Relaxed structures: Ca2SnO4

Films of Ca2SnO4 with (100) faces were cut to different thicknesses. Each has the bulk's composition, and bare surfaces. The in-plane lattice was held at the bulk's, and all atoms relaxed.

The (100) surface of Ca2SnO4 (Pbam), 5.7 Å film, relaxed in HSE06:
14
Lattice="9.7412 0 0 0 3.2602 0 0 0 18.492" pbc="T T F"
O 4.206 0 6.801
O 6.786 1.63 7.216
Ca 2.074 0 7.511
Sn 4.926 1.63 7.851
Ca 7.865 0 8.147
O 2.96 1.63 8.612
O 0.407 0 9.105
O 5.278 0 9.387
O 7.831 1.63 9.88
Ca 2.994 0 10.345
Sn 0.055 1.63 10.641
Ca 6.944 0 10.981
O 1.916 1.63 11.276
O 9.076 0 11.691

The (100) surface of Ca2SnO4 (Pbam), 5.7 Å film, relaxed in PBEsol:
14
Lattice="9.6654 0 0 0 3.2642 0 0 0 18.492" pbc="T T F"
O 4.164 0 6.772
O 6.772 1.632 7.205
Ca 2.041 0 7.487
Sn 4.895 1.632 7.836
Ca 7.802 0 8.176
O 2.906 1.632 8.594
O 0.416 0 9.117
O 5.249 0 9.375
O 7.738 1.632 9.898
Ca 2.97 0 10.316
Sn 0.063 1.632 10.656
Ca 6.874 0 11.005
O 1.939 1.632 11.287
O 8.997 0 11.72

The (100) surface of Ca2SnO4 (Pbam), 5.7 Å film, relaxed in r2SCAN:
14
Lattice="9.7133 0 0 0 3.2665 0 0 0 18.492" pbc="T T F"
O 4.19 0 6.779
O 6.783 1.633 7.205
Ca 2.053 0 7.488
Sn 4.914 1.633 7.834
Ca 7.841 0 8.166
O 2.941 1.633 8.596
O 0.418 0 9.124
O 5.275 0 9.368
O 7.797 1.633 9.896
Ca 2.984 0 10.326
Sn 0.057 1.633 10.658
Ca 6.91 0 11.004
O 1.927 1.633 11.286
O 9.046 0 11.713

The (100) surface of Ca2SnO4 (Pbam), 5.7 Å film, relaxed in r2SCAN+rVV10:
14
Lattice="9.6662 0 0 0 3.2588 0 0 0 18.492" pbc="T T F"
O 4.167 0 6.771
O 6.761 1.629 7.203
Ca 2.033 0 7.481
Sn 4.892 1.629 7.827
Ca 7.806 0 8.178
O 2.921 1.629 8.59
O 0.42 0 9.133
O 5.253 0 9.359
O 7.754 1.629 9.902
Ca 2.973 0 10.314
Sn 0.059 1.629 10.665
Ca 6.866 0 11.011
O 1.927 1.629 11.289
O 9 0 11.721

The (100) surface of Ca2SnO4 (Pbam), 8.6 Å film, relaxed in HSE06:
21
Lattice="9.7412 0 0 0 3.2602 0 0 0 21.3565" pbc="T T F"
O 4.075 0 6.647
O 6.797 1.63 7.141
Ca 2.003 0 7.56
Sn 4.894 1.63 7.642
Ca 7.706 0 8.277
O 2.96 1.63 8.595
O 5.31 0 9.09
O 0.364 0 9.27
O 7.839 1.63 10.029
Ca 3.223 0 10.297
Sn 0 1.63 10.678
Ca 6.518 0 11.059
O 1.902 1.63 11.327
O 9.377 0 12.086
O 4.432 0 12.267
O 6.782 1.63 12.762
Ca 2.035 0 13.079
Sn 4.847 1.63 13.715
Ca 7.738 0 13.796
O 2.944 1.63 14.215
O 5.666 0 14.71

The (100) surface of Ca2SnO4 (Pbam), 8.6 Å film, relaxed in r2SCAN:
21
Lattice="9.7133 0 0 0 3.2665 0 0 0 21.3565" pbc="T T F"
O 4.063 0 6.635
O 6.791 1.633 7.133
Ca 1.987 0 7.541
Sn 4.883 1.633 7.639
Ca 7.694 0 8.277
O 2.942 1.633 8.589
O 5.302 0 9.09
O 0.372 0 9.268
O 7.808 1.633 10.025
Ca 3.209 0 10.289
Sn 0 1.633 10.678
Ca 6.505 0 11.067
O 1.905 1.633 11.331
O 9.341 0 12.088
O 4.411 0 12.266
O 6.771 1.633 12.768
Ca 2.019 0 13.08
Sn 4.83 1.633 13.718
Ca 7.727 0 13.815
O 2.922 1.633 14.224
O 5.65 0 14.721

The (100) surface of Ca2SnO4 (Pbam), 8.6 Å film, relaxed in r2SCAN+rVV10:
21
Lattice="9.6662 0 0 0 3.2588 0 0 0 21.3565" pbc="T T F"
O 4.043 0 6.638
O 6.768 1.629 7.135
Ca 1.969 0 7.537
Sn 4.862 1.629 7.643
Ca 7.664 0 8.284
O 2.923 1.629 8.59
O 5.279 0 9.094
O 0.372 0 9.27
O 7.765 1.629 10.026
Ca 3.193 0 10.285
Sn 0 1.629 10.678
Ca 6.474 0 11.072
O 1.901 1.629 11.33
O 9.294 0 12.086
O 4.387 0 12.263
O 6.743 1.629 12.766
Ca 2.002 0 13.073
Sn 4.805 1.629 13.713
Ca 7.697 0 13.819
O 2.899 1.629 14.221
O 5.623 0 14.718

The (100) surface of Ca2SnO4 (Pbam), 11.5 Å film, relaxed in HSE06:
28
Lattice="9.7412 0 0 0 3.2602 0 0 0 24.221" pbc="T T F"
O 4.106 0 6.691
O 6.795 1.63 7.133
Ca 2.05 0 7.562
Sn 4.916 1.63 7.695
Ca 7.7 0 8.26
O 2.984 1.63 8.646
O 5.341 0 9.146
O 0.376 0 9.167
O 7.845 1.63 9.992
Ca 3.28 0 10.344
Sn 0.024 1.63 10.559
Ca 6.649 0 11.147
O 1.895 1.63 11.34
O 9.357 0 11.888
O 4.486 0 12.333
O 6.766 1.63 12.881
Ca 1.778 0 13.074
Sn 4.895 1.63 13.662
Ca 8.151 0 13.877
O 2.974 1.63 14.229
O 0.47 0 15.075
O 5.247 0 15.054
O 7.854 1.63 15.575
Ca 2.829 0 15.961
Sn 0.045 1.63 16.526
Ca 6.921 0 16.659
O 1.924 1.63 17.088
O 8.977 0 17.53

The (100) surface of Ca2SnO4 (Pbam), 11.5 Å film, relaxed in PBEsol:
28
Lattice="9.6654 0 0 0 3.2642 0 0 0 24.221" pbc="T T F"
O 4.068 0 6.676
O 6.776 1.632 7.13
Ca 2.023 0 7.55
Sn 4.886 1.632 7.696
Ca 7.654 0 8.268
O 2.933 1.632 8.646
O 0.378 0 9.163
O 5.308 0 9.159
O 7.757 1.632 9.99
Ca 3.244 0 10.334
Sn 0.023 1.632 10.565
Ca 6.598 0 11.151
O 1.906 1.632 11.351
O 9.271 0 11.907
O 4.439 0 12.314
O 6.738 1.632 12.87
Ca 1.765 0 13.07
Sn 4.856 1.632 13.656
Ca 8.077 0 13.887
O 2.924 1.632 14.231
O 0.475 0 15.062
O 5.211 0 15.058
O 7.765 1.632 15.575
Ca 2.821 0 15.953
Sn 0.053 1.632 16.525
Ca 6.856 0 16.671
O 1.944 1.632 17.091
O 8.901 0 17.545

The (100) surface of Ca2SnO4 (Pbam), 11.5 Å film, relaxed in r2SCAN:
28
Lattice="9.7133 0 0 0 3.2665 0 0 0 24.221" pbc="T T F"
O 4.096 0 6.676
O 6.79 1.633 7.122
Ca 2.033 0 7.539
Sn 4.906 1.633 7.689
Ca 7.691 0 8.255
O 2.965 1.633 8.636
O 5.332 0 9.143
O 0.384 0 9.169
O 7.813 1.633 9.984
Ca 3.26 0 10.332
Sn 0.022 1.633 10.563
Ca 6.629 0 11.144
O 1.897 1.633 11.346
O 9.317 0 11.896
O 4.461 0 12.325
O 6.754 1.633 12.875
Ca 1.772 0 13.077
Sn 4.879 1.633 13.658
Ca 8.116 0 13.889
O 2.956 1.633 14.237
O 0.475 0 15.078
O 5.241 0 15.052
O 7.822 1.633 15.585
Ca 2.835 0 15.966
Sn 0.049 1.633 16.532
Ca 6.89 0 16.682
O 1.933 1.633 17.099
O 8.952 0 17.545

The (100) surface of Ca2SnO4 (Pbam), 11.5 Å film, relaxed in r2SCAN+rVV10:
28
Lattice="9.6662 0 0 0 3.2588 0 0 0 24.221" pbc="T T F"
O 4.075 0 6.681
O 6.766 1.629 7.126
Ca 2.015 0 7.538
Sn 4.883 1.629 7.695
Ca 7.662 0 8.263
O 2.945 1.629 8.639
O 5.308 0 9.148
O 0.386 0 9.178
O 7.77 1.629 9.987
Ca 3.24 0 10.33
Sn 0.022 1.629 10.57
Ca 6.596 0 11.146
O 1.893 1.629 11.35
O 9.268 0 11.9
O 4.435 0 12.321
O 6.727 1.629 12.871
Ca 1.763 0 13.075
Sn 4.855 1.629 13.651
Ca 8.074 0 13.891
O 2.937 1.629 14.234
O 5.219 0 15.043
O 0.475 0 15.073
O 7.778 1.629 15.582
Ca 2.829 0 15.958
Sn 0.05 1.629 16.526
Ca 6.848 0 16.683
O 1.933 1.629 17.095
O 8.908 0 17.54

The (100) surface of Ca2SnO4 (Pbam), 14.3 Å film, relaxed in HSE06:
35
Lattice="9.7412 0 0 0 3.2602 0 0 0 27.0855" pbc="T T F"
O 4.076 0 6.679
O 6.775 1.63 7.116
Ca 2.021 0 7.551
Sn 4.893 1.63 7.683
Ca 7.683 0 8.239
O 2.952 1.63 8.633
O 5.319 0 9.121
O 0.383 0 9.21
O 7.837 1.63 9.967
Ca 3.217 0 10.319
Sn 9.738 1.63 10.595
Ca 6.653 0 11.117
O 1.866 1.63 11.386
O 9.315 0 11.93
O 4.447 0 12.241
O 6.761 1.63 12.832
Ca 1.725 0 13.111
Sn 4.871 1.63 13.543
Ca 8.016 0 13.974
O 2.98 1.63 14.253
O 5.294 0 14.844
O 0.427 0 15.155
O 7.875 1.63 15.7
Ca 3.088 0 15.969
Sn 0.004 1.63 16.49
Ca 6.524 0 16.767
O 1.904 1.63 17.119
O 9.358 0 17.876
O 4.422 0 17.965
O 6.789 1.63 18.453
Ca 2.058 0 18.846
Sn 4.848 1.63 19.403
Ca 7.72 0 19.534
O 2.966 1.63 19.97
O 5.665 0 20.407

The (100) surface of Ca2SnO4 (Pbam), 14.3 Å film, relaxed in PBEsol:
35
Lattice="9.6654 0 0 0 3.2642 0 0 0 27.0855" pbc="T T F"
O 4.041 0 6.669
O 6.758 1.632 7.12
Ca 1.995 0 7.541
Sn 4.865 1.632 7.688
Ca 7.641 0 8.252
O 2.903 1.632 8.635
O 5.285 0 9.139
O 0.388 0 9.209
O 7.75 1.632 9.968
Ca 3.181 0 10.311
Sn 9.662 1.632 10.605
Ca 6.598 0 11.123
O 1.878 1.632 11.398
O 9.232 0 11.951
O 4.398 0 12.23
O 6.731 1.632 12.823
Ca 1.718 0 13.11
Sn 4.833 1.632 13.543
Ca 7.948 0 13.975
O 2.934 1.632 14.263
O 5.267 0 14.855
O 0.433 0 15.134
O 7.788 1.632 15.687
Ca 3.068 0 15.963
Sn 0.004 1.632 16.481
Ca 6.485 0 16.774
O 1.915 1.632 17.117
O 4.38 0 17.947
O 9.278 0 17.877
O 6.763 1.632 18.451
Ca 2.025 0 18.833
Sn 4.801 1.632 19.398
Ca 7.67 0 19.544
O 2.907 1.632 19.966
O 5.625 0 20.417

The (100) surface of Ca2SnO4 (Pbam), 14.3 Å film, relaxed in r2SCAN:
35
Lattice="9.7133 0 0 0 3.2665 0 0 0 27.0855" pbc="T T F"
O 4.065 0 6.663
O 6.77 1.633 7.105
Ca 2.004 0 7.528
Sn 4.883 1.633 7.675
Ca 7.676 0 8.235
O 2.934 1.633 8.621
O 5.309 0 9.118
O 0.392 0 9.21
O 7.806 1.633 9.959
Ca 3.197 0 10.307
Sn 9.708 1.633 10.599
Ca 6.628 0 11.111
O 1.869 1.633 11.389
O 9.278 0 11.936
O 4.42 0 12.238
O 6.748 1.633 12.823
Ca 1.726 0 13.113
Sn 4.857 1.633 13.543
Ca 7.987 0 13.972
O 2.965 1.633 14.263
O 5.293 0 14.848
O 0.435 0 15.149
O 7.844 1.633 15.697
Ca 3.085 0 15.974
Sn 0.005 1.633 16.487
Ca 6.516 0 16.778
O 1.907 1.633 17.127
O 9.322 0 17.876
O 4.404 0 17.968
O 6.779 1.633 18.465
Ca 2.037 0 18.851
Sn 4.831 1.633 19.411
Ca 7.709 0 19.557
O 2.943 1.633 19.98
O 5.648 0 20.423

The (100) surface of Ca2SnO4 (Pbam), 14.3 Å film, relaxed in r2SCAN+rVV10:
35
Lattice="9.6662 0 0 0 3.2588 0 0 0 27.0855" pbc="T T F"
O 4.045 0 6.672
O 6.746 1.629 7.115
Ca 1.985 0 7.531
Sn 4.86 1.629 7.686
Ca 7.648 0 8.248
O 2.914 1.629 8.628
O 5.284 0 9.128
O 0.392 0 9.221
O 7.763 1.629 9.966
Ca 3.177 0 10.309
Sn 9.66 1.629 10.609
Ca 6.592 0 11.116
O 1.865 1.629 11.396
O 9.229 0 11.944
O 4.392 0 12.24
O 6.72 1.629 12.82
Ca 1.719 0 13.114
Sn 4.833 1.629 13.543
Ca 7.947 0 13.971
O 2.947 1.629 14.266
O 5.274 0 14.846
O 0.437 0 15.141
O 7.801 1.629 15.69
Ca 3.075 0 15.969
Sn 0.006 1.629 16.477
Ca 6.489 0 16.777
O 1.904 1.629 17.119
O 9.275 0 17.864
O 4.382 0 17.958
O 6.752 1.629 18.458
Ca 2.018 0 18.838
Sn 4.806 1.629 19.399
Ca 7.681 0 19.555
O 2.92 1.629 19.971
O 5.621 0 20.414
